Relaxed structures: Cd3Mg3Se2Te4

In Cd3Mg3Se2Te4, every Cd atom was replaced by Mn, Zn or Pb. Each began in the structure of Cd3Mg3Se2Te4, and the atoms and the lattice relaxed within its symmetry.

Cd3Mg3Se2Te4 (Cm), relaxed in PBEsol (VASP):
{"group": "Cm", "cell": {"a": 16.536, "b": 4.484, "c": 10.626, "beta": 105.56}, "sites": [["Cd", "2a", 0.0617, 0, 0.6126], ["Cd", "2a", 0.112, 0, 0.2071], ["Cd", "2a", 0.2155, 0.5, 0.9368], ["Mg", "2a", 0.2715, 0.5, 0.5671], ["Mg", "2a", 0.3866, 0, 0.2803], ["Mg", "2a", 0.4533, 0, 0.8984], ["Se", "2a", 0.0978, 0.5, 0.0654], ["Se", "2a", 0.1516, 0.5, 0.68], ["Te", "2a", 0.2615, 0, 0.4086], ["Te", "2a", 0.3184, 0, 0.0114], ["Te", "2a", 0.4328, 0.5, 0.7398], ["Te", "2a", 0.4873, 0.5, 0.3424]]}

Zn3Mg3Se2Te4 (Cm), held on the lattice of Cd3Mg3Se2Te4, relaxed in PBEsol (VASP):
{"group": "Cm", "cell": {"a": 16.536, "b": 4.484, "c": 10.626, "beta": 105.56}, "sites": [["Mg", "2a", 0.2671, 0.5, 0.5669], ["Mg", "2a", 0.3901, 0, 0.2751], ["Mg", "2a", 0.455, 0, 0.899], ["Se", "2a", 0.103, 0.5, 0.0747], ["Se", "2a", 0.1461, 0.5, 0.6897], ["Te", "2a", 0.258, 0, 0.3993], ["Te", "2a", 0.3069, 0, 0.0001], ["Te", "2a", 0.4372, 0.5, 0.7321], ["Te", "2a", 0.4987, 0.5, 0.3494], ["Zn", "2a", 0.0636, 0, 0.6161], ["Zn", "2a", 0.1147, 0, 0.2095], ["Zn", "2a", 0.2095, 0.5, 0.938]]}
